Magnetic moments of Ni2AsO5 (I41/amd)

The starting structure is that of Fe2PO5 (I41/amd), with Fe replaced by Ni, and P replaced by As.

Method
VASP relaxed the atoms and the lattice in PBE+U, with PBE PAW potentials (O, Ni_pv, As), a 520 eV cutoff, Gaussian smearing of 0.05 eV, U = 6.2 eV on Ni d and 4×4×4 k-points along the computed cell's own vectors. r2SCAN was run once at that geometry, with no U, from the same starting spins. The spins are collinear and spin–orbit coupling is left out, so no moment has an orbital part. An atom's moment is the part within a sphere round it, so the atoms' moments needn't add up to the cell's. In a test, such moments on V to Ni lay typically 0.2 to 0.4 μB from measured ordered moments. In a test, a search of spin orders like the one below ended with antiparallel spins for three in four known antiferromagnets, and with parallel ones for seven in eight ferromagnets.

Computing times, on virtual CPUs of a shared Intel Xeon server
Method | k-points | Work | Runs | Total CPU time
PBE+U (VASP) | 4×4×4 | 1 cell of 16 atoms, relaxed | 10 | 2.3 h
r2SCAN (VASP) | 4×4×4 | 1 cell of 16 atoms, fixed geometry | 1 | 23 min
A total includes any relaxation, mostly from another method's geometry, and further runs for band edges, spin states, other properties or references, whose cells and meshes can differ.

In a metal, r2SCAN tends to overstate moments. The PBE+U formation energy is against the pure elements, each relaxed by the same method but with no U on Ni. It includes the fitted corrections of Wang et al. (2021) that the Materials Project uses: −0.687 eV for each O and −2.541 eV for each Ni. In a test on known compounds, such values lay typically 0.05 eV per atom from measured enthalpies, and over 0.18 in one case of ten. It doesn't show whether the crystal is stable against other compounds.

Results
Property | Method and value
Net spin moment of the 16-atom cell | PBE+U gives 6.00 μB, r2SCAN gives 6.00 μB
Formation energy | PBE+U gives −1.359 eV/atom
Volume | PBE+U gives 11.88 Å³ per atom

In PBE+U the state given has parallel spins, and no gap or one of under 0.1 eV. Its spins started with sizes of 3 μB on Ni. The crystal was first relaxed from a start with parallel spins, and two other patterns of signs were then tried at that geometry. The first state is the one given. The nearest other had antiparallel spins that cancel, and lay 32 meV per atom of Ni above it. An order that wasn't tried may lie lower. The relaxation kept the symmetry of the atoms and their starting spins. Any distortions of under 0.02 Å were then averaged out.

Structure
The crystal is tetragonal (I41/amd). Its 16-atom cell in extended XYZ format, in Å:
16
Lattice="-5.5687 0 0 0 5.5687 0 2.7844 -2.7844 -6.1298" pbc="T T T"
O 0 2.784 -3.065
O -2.784 2.784 0
O 0 4.118 -0.904
O 1.334 2.784 -5.226
O -1.334 2.784 -5.226
O -2.784 1.451 -2.161
O 0 1.451 -0.904
O 1.334 0 -3.969
O -1.334 0 -3.969
O -2.784 4.118 -2.161
Ni 0 1.392 -4.597
Ni -1.392 2.784 -1.532
Ni -4.177 2.784 -1.532
Ni 0 -1.392 -4.597
As 0 0 0
As -2.784 0 -3.065

Spin moments in μB, in the same order of atoms:
PBE+U: −0.32 −0.32 0.00 0.00 0.00 0.00 0.00 0.00 0.00 0.00 1.66 1.66 1.66 1.66 0.03 0.03
r2SCAN: −0.12 −0.12 0.06 0.06 0.06 0.06 0.06 0.06 0.06 0.06 1.40 1.40 1.40 1.40 0.04 0.04